Relaxed structures: BN

In a sheet of BN, every B atom was replaced by Al or Ga. Each began in the structure of BN, and the atoms and the in-plane lattice relaxed within its symmetry.

A sheet of GaN, relaxed in PBEsol (VASP):
2
Lattice="3.1797 0 0 -1.5899 2.7537 0 0 0 13" pbc="T T F"
Ga 0 0 6.5
N 0 1.836 6.5
